KCr7O12 (R-3)

The starting structure is that of NaV4Mn3O12 (R-3), with Mn replaced by Cr, Na replaced by K, and V replaced by Cr.

VASP relaxed the atoms and the lattice in PBE+U, with PBE PAW potentials (O, K_sv, Cr_pv), a 520 eV cutoff, Gaussian smearing of 0.05 eV, U = 3.7 eV on Cr d and 5×5×5 k-points along the computed cell's own vectors. r2SCAN was run once at that geometry, with no U, from the same starting spins. Its potential for Cr has the 3p shell in the core. The spins are collinear and spin–orbit coupling is left out, so no moment has an orbital part. An atom's moment is the part within a sphere round it, so the atoms' moments needn't add up to the cell's. In a test, such moments on V to Ni lay typically 0.2 to 0.4 μB from measured ordered moments. In a test, a search of spin orders like the one below ended with antiparallel spins for three in four known antiferromagnets, and with parallel ones for seven in eight ferromagnets.

Computing times, on virtual CPUs of a shared Intel Xeon server
Method | k-points | Work | Runs | Total CPU time
PBE+U (VASP) | 5×5×5 | 1 cell of 20 atoms, relaxed | 6 | 4.6 h
r2SCAN (VASP) | 5×5×5 | 1 cell of 20 atoms, fixed geometry | 1 | 61 min
A total includes any relaxation, mostly from another method's geometry, and further runs for band edges, spin states, other properties or references, whose cells and meshes can differ.

In a metal, r2SCAN tends to overstate moments. The PBE+U formation energy is against the pure elements, each relaxed by the same method but with no U on Cr. It includes the fitted corrections of Wang et al. (2021) that the Materials Project uses: −0.687 eV for each O and −1.999 eV for each Cr. In a test on known compounds, such values lay typically 0.05 eV per atom from measured enthalpies, and over 0.18 in one case of ten. It doesn't show whether the crystal is stable against other compounds.

The crystal is trigonal (R-3). Its 20-atom cell in fractional coordinates:
a, b, c = 6.557, 6.557, 6.557 Å; α, β, γ = 110.71°, 110.71°, 110.71°
O 0.3401 0.5594 0.2095
O 0.3058 0.1255 0.836
O 0.6942 0.8745 0.164
O 0.6599 0.4406 0.7905
O 0.2095 0.3401 0.5594
O 0.836 0.3058 0.1255
O 0.164 0.6942 0.8745
O 0.7905 0.6599 0.4406
O 0.5594 0.2095 0.3401
O 0.1255 0.836 0.3058
O 0.8745 0.164 0.6942
O 0.4406 0.7905 0.6599
K 0 0 0
Cr 0.5 0.5 0.5
Cr 0 0.5 0
Cr 0.5 0 0
Cr 0 0 0.5
Cr 0.5 0.5 0
Cr 0 0.5 0.5
Cr 0.5 0 0.5

Spin moments in μB, in the same order of atoms:
PBE+U: −0.11 −0.15 −0.15 −0.11 −0.11 −0.15 −0.15 −0.11 −0.11 −0.15 −0.15 −0.11 0.00 3.04 2.68 2.68 2.68 3.00 3.00 3.00
r2SCAN: −0.08 −0.09 −0.09 −0.08 −0.08 −0.09 −0.09 −0.08 −0.08 −0.09 −0.09 −0.08 0.00 3.01 2.59 2.59 2.59 2.91 2.91 2.91

Net spin moment of the 20-atom cell: PBE+U gives 19.00 μB, r2SCAN gives 19.00 μB
Formation energy: PBE+U gives −2.105 eV/atom
Volume: PBE+U gives 10.32 Å³ per atom

In PBE+U the state given has parallel spins, and no gap or one of under 0.1 eV. Its spins started with sizes of 4 μB on Cr. The crystal was first relaxed from a start with parallel spins, and two other patterns of signs were then tried at that geometry. The first state is the one given. The nearest other had antiparallel spins that don't cancel, with a net moment of 3.00 μB for this cell, and lay 74 meV per atom of Cr above it. An order that wasn't tried may lie lower. The relaxation kept the symmetry of the atoms and their starting spins. Any distortions of under 0.02 Å were then averaged out.